Relaxed structures: Mg6CdZnS8

In Mg6CdZnS8, every S atom was replaced by O, Se or Te. Each began in the structure of Mg6CdZnS8, and the atoms and the lattice relaxed within its symmetry.

Mg6CdZnS8 (P4/mmm), relaxed in PBEsol:
{"group": "P4/mmm", "cell": {"a": 5.204, "c": 10.369}, "sites": [["Cd", "1b", 0, 0, 0.5], ["Mg", "1c", 0.5, 0.5, 0], ["Mg", "1d", 0.5, 0.5, 0.5], ["Mg", "4i", 0, 0.5, 0.2465], ["S", "2e", 0, 0.5, 0.5], ["S", "2f", 0, 0.5, 0], ["S", "2g", 0, 0, 0.2378], ["S", "2h", 0.5, 0.5, 0.2511], ["Zn", "1a", 0, 0, 0]]}

Mg6CdZnS8 (P4/mmm), relaxed in HSE06:
{"group": "P4/mmm", "cell": {"a": 5.229, "c": 10.416}, "sites": [["Cd", "1b", 0, 0, 0.5], ["Mg", "1c", 0.5, 0.5, 0], ["Mg", "1d", 0.5, 0.5, 0.5], ["Mg", "4i", 0, 0.5, 0.2462], ["S", "2e", 0, 0.5, 0.5], ["S", "2f", 0, 0.5, 0], ["S", "2g", 0, 0, 0.2381], ["S", "2h", 0.5, 0.5, 0.251], ["Zn", "1a", 0, 0, 0]]}

Mg6CdZnO8 (P4/mmm), relaxed in r2SCAN:
{"group": "P4/mmm", "cell": {"a": 4.32, "c": 8.571}, "sites": [["Cd", "1b", 0, 0, 0.5], ["Mg", "1c", 0.5, 0.5, 0], ["Mg", "1d", 0.5, 0.5, 0.5], ["Mg", "4i", 0, 0.5, 0.2435], ["O", "2e", 0, 0.5, 0.5], ["O", "2f", 0, 0.5, 0], ["O", "2g", 0, 0, 0.2349], ["O", "2h", 0.5, 0.5, 0.25], ["Zn", "1a", 0, 0, 0]]}

Mg6CdZnO8 (P4/mmm), relaxed in HSE06:
{"group": "P4/mmm", "cell": {"a": 4.316, "c": 8.568}, "sites": [["Cd", "1b", 0, 0, 0.5], ["Mg", "1c", 0.5, 0.5, 0], ["Mg", "1d", 0.5, 0.5, 0.5], ["Mg", "4i", 0, 0.5, 0.2435], ["O", "2e", 0, 0.5, 0.5], ["O", "2f", 0, 0.5, 0], ["O", "2g", 0, 0, 0.2353], ["O", "2h", 0.5, 0.5, 0.25], ["Zn", "1a", 0, 0, 0]]}

Mg6CdZnSe8 (P4/mmm), relaxed in PBEsol:
{"group": "P4/mmm", "cell": {"a": 5.463, "c": 10.891}, "sites": [["Cd", "1b", 0, 0, 0.5], ["Mg", "1c", 0.5, 0.5, 0], ["Mg", "1d", 0.5, 0.5, 0.5], ["Mg", "4i", 0, 0.5, 0.2471], ["Se", "2e", 0, 0.5, 0.5], ["Se", "2f", 0, 0.5, 0], ["Se", "2g", 0, 0, 0.2387], ["Se", "2h", 0.5, 0.5, 0.2511], ["Zn", "1a", 0, 0, 0]]}

Mg6CdZnSe8 (P4/mmm), relaxed in HSE06:
{"group": "P4/mmm", "cell": {"a": 5.491, "c": 10.944}, "sites": [["Cd", "1b", 0, 0, 0.5], ["Mg", "1c", 0.5, 0.5, 0], ["Mg", "1d", 0.5, 0.5, 0.5], ["Mg", "4i", 0, 0.5, 0.2468], ["Se", "2e", 0, 0.5, 0.5], ["Se", "2f", 0, 0.5, 0], ["Se", "2g", 0, 0, 0.2389], ["Se", "2h", 0.5, 0.5, 0.2511], ["Zn", "1a", 0, 0, 0]]}

Mg6CdZnTe8 (P4/mmm), unstable to distortion according to a learned potential, relaxed in PBEsol:
{"group": "P4/mmm", "cell": {"a": 5.898, "c": 11.769}, "sites": [["Cd", "1b", 0, 0, 0.5], ["Mg", "1c", 0.5, 0.5, 0], ["Mg", "1d", 0.5, 0.5, 0.5], ["Mg", "4i", 0, 0.5, 0.2479], ["Te", "2e", 0, 0.5, 0.5], ["Te", "2f", 0, 0.5, 0], ["Te", "2g", 0, 0, 0.2393], ["Te", "2h", 0.5, 0.5, 0.251], ["Zn", "1a", 0, 0, 0]]}

Mg6CdZnTe8 (P4/mmm), unstable to distortion according to a learned potential, relaxed in HSE06:
{"group": "P4/mmm", "cell": {"a": 5.936, "c": 11.842}, "sites": [["Cd", "1b", 0, 0, 0.5], ["Mg", "1c", 0.5, 0.5, 0], ["Mg", "1d", 0.5, 0.5, 0.5], ["Mg", "4i", 0, 0.5, 0.2475], ["Te", "2e", 0, 0.5, 0.5], ["Te", "2f", 0, 0.5, 0], ["Te", "2g", 0, 0, 0.2395], ["Te", "2h", 0.5, 0.5, 0.2511], ["Zn", "1a", 0, 0, 0]]}

Mg6CdZnSe8 (P4/mmm), held on the lattice of Mg6CdZnS8, relaxed in r2SCAN:
{"group": "P4/mmm", "cell": {"a": 5.235, "c": 10.423}, "sites": [["Cd", "1b", 0, 0, 0.5], ["Mg", "1c", 0.5, 0.5, 0], ["Mg", "1d", 0.5, 0.5, 0.5], ["Mg", "4i", 0, 0.5, 0.248], ["Se", "2e", 0, 0.5, 0.5], ["Se", "2f", 0, 0.5, 0], ["Se", "2g", 0, 0, 0.2395], ["Se", "2h", 0.5, 0.5, 0.251], ["Zn", "1a", 0, 0, 0]]}

Mg6CdZnSe8 (P4/mmm), held on the lattice of Mg6CdZnS8, relaxed in PBEsol:
{"group": "P4/mmm", "cell": {"a": 5.204, "c": 10.369}, "sites": [["Cd", "1b", 0, 0, 0.5], ["Mg", "1c", 0.5, 0.5, 0], ["Mg", "1d", 0.5, 0.5, 0.5], ["Mg", "4i", 0, 0.5, 0.2483], ["Se", "2e", 0, 0.5, 0.5], ["Se", "2f", 0, 0.5, 0], ["Se", "2g", 0, 0, 0.2395], ["Se", "2h", 0.5, 0.5, 0.251], ["Zn", "1a", 0, 0, 0]]}

Mg6CdZnSe8 (P4/mmm), held on the lattice of Mg6CdZnS8, relaxed in HSE06:
{"group": "P4/mmm", "cell": {"a": 5.229, "c": 10.415}, "sites": [["Cd", "1b", 0, 0, 0.5], ["Mg", "1c", 0.5, 0.5, 0], ["Mg", "1d", 0.5, 0.5, 0.5], ["Mg", "4i", 0, 0.5, 0.2481], ["Se", "2e", 0, 0.5, 0.5], ["Se", "2f", 0, 0.5, 0], ["Se", "2g", 0, 0, 0.2398], ["Se", "2h", 0.5, 0.5, 0.251], ["Zn", "1a", 0, 0, 0]]}
